Hf2ZrNbS8 (P3m1)

The starting structure is that of HfS2 (P-3m1), with 1/4 of the Hf replaced by Nb and 1/4 of the Hf replaced by Zr in one ordered arrangement.

We optimised the atoms and lattice with plane-wave r2SCAN+D3(BJ) in VASP, keeping the symmetry. We then ran the hybrid HSE06+D3(BJ) (VASP) on the result.

Computing times, on virtual CPUs of a shared AMD EPYC server
Method | k-points | One run
r2SCAN+D3(BJ) (VASP) | 10×10×2 | not given
r2SCAN+D3(BJ) (GPAW) | 10×10×2 | 24 min on 8 CPUs
HSE06+D3(BJ) (VASP) | 10×10×2 | not given
One run is the wall time to compute the 12-atom cell from scratch, at fixed geometry with those k-points, plus any analysis of its bands, orbitals and charges, which differs between methods. HSE06+D3(BJ) (VASP) takes its exact exchange from every second k-point along each axis.

The formation energy's elemental references include the S8 molecule. HSE06+D3(BJ) tends to make a metal's bands too wide and its moments too large, so a GGA is often nearer to measurement. The density of states is a broadened average over interpolated bands, and can be 20% or more from the value at the Fermi level itself. The k-mesh alone can make changes of about 3% in the density of states, so its trend here is hardly resolved. A review of the runs doubts the density of states from HSE06+D3(BJ) (VASP), as the run may have ended in a false, metastable or unconverged electronic or spin state.

Formation energy (eV/atom): r2SCAN+D3(BJ) gives −1.699
Volume per atom (Å³): r2SCAN+D3(BJ) gives 21.57
Density of states within 0.4 eV of E_F (states/eV per atom): r2SCAN+D3(BJ) gives 0.21, HSE06+D3(BJ) gives 0.15

It has no band gap in r2SCAN+D3(BJ), and the states at the Fermi level are mainly Nb d. It has none in HSE06+D3(BJ) either.

data_Hf2ZrNbS8
_symmetry_space_group_name_H-M 'P3m1'
_symmetry_Int_Tables_number 156
_cell_length_a 3.573
_cell_length_b 3.573
_cell_length_c 23.401
_cell_angle_alpha 90
_cell_angle_beta 90
_cell_angle_gamma 120
loop_
_atom_site_label
_atom_site_fract_x
_atom_site_fract_y
_atom_site_fract_z
S1 0.6667 0.3333 0.186
S2 0.3333 0.6667 0.0614
S3 0.6667 0.3333 0.4378
S4 0.3333 0.6667 0.3102
S5 0.6667 0.3333 0.6884
S6 0.3333 0.6667 0.5621
S7 0.6667 0.3333 0.9386
S8 0.3333 0.6667 0.8154
Zr1 0 0 0.7519
Nb1 0 0 0
Hf1 0 0 0.2481
Hf2 0 0 0.5